Crystal record: Co2AuAl4 (Imm2)

Co2AuAl4 was derived from Co2PtNi4 (Imm2; itself made from Ni by substitution) by replacing Ni by Al, then replacing Pt by Au.

How was it computed?
The geometry is from r2SCAN (our DFT code, 500 eV cutoff) under symmetry constraints. Values from the hybrid HSE06 (our DFT code), PBEsol (our DFT code) and the machine-learned potential MACE-MPA-0 follow a separate relaxation.

Computing times, on virtual CPUs of a shared AMD EPYC server
Method | k-points | One run
r2SCAN (our DFT code) | 12×12×12 | 3.9 min on 1 CPU
PBEsol (our DFT code) | 12×12×12 | 2.1 min on 1 CPU
r2SCAN+rVV10 (our DFT code) | 12×12×12 | 2.5 min on 4 CPUs
OFR2 (VASP) | 12×12×12 | not given
HSE06 (our DFT code) | 10×10×10 | 87 s on 12 CPUs
HSE03 (our DFT code) | 10×10×10 | 75 s on 12 CPUs
MACE-MPA-0 | n/a | under 1 s on 1 CPU
One run is the wall time to compute the 7-atom cell from scratch, at fixed geometry with those k-points, plus any analysis of its bands, orbitals and charges, which differs between methods.

The properties listed below are for a state with no moment on Co. HSE06 tends to make a metal's bands too wide and its moments too large, so a GGA is often nearer to measurement. The density of states is a broadened average over interpolated bands, and can be 20% or more from the value at the Fermi level itself.

Where are the atoms?
The crystal is orthorhombic (Imm2). Its primitive cell in extended XYZ format, in Å:
7
Lattice="-2.8575 0 0 0 3.4318 0 1.4288 -1.7159 -9.6546" pbc="T T T"
Co -1.429 1.716 -6.57
Co -1.429 1.716 -1.53
Al 0 0 -0.076
Al 0 0 -5.695
Al -1.429 1.716 -4.141
Al 0 0 -2.629
Au 0 0 -8.324

What does the calculation predict?
Property | r2SCAN | HSE06 | PBEsol | MACE-MPA-0
Formation energy (eV/atom) | −0.208 | −0.130 | −0.281 | −0.270
Volume per atom (Å³) | 13.53 | 13.53 | 13.49 | 13.81
Bulk modulus (GPa) | 147 | n/a | 144 | 122
Density of states at E_F (states/eV per atom) | 0.45 | 0.29 | 0.51 | n/a
Shear modulus (GPa) | 54 | n/a | 48 | 29
Debye temperature from elasticity (K) | 377 | n/a | 357 | 280
Highest phonon at Γ (cm⁻¹) | n/a | n/a | 409 | 359

It has no band gap in r2SCAN. It has none in HSE06 or HSE03 either. The force field EAM has no result, as it relaxes the crystal to another structure.

What is known of its stability?
At 0 K, PBEsol finds no imaginary vibration at the zone centre, though MACE-MPA-0 finds it unstable, with imaginary vibration in a supercell of 28 atoms (down to 55i cm⁻¹).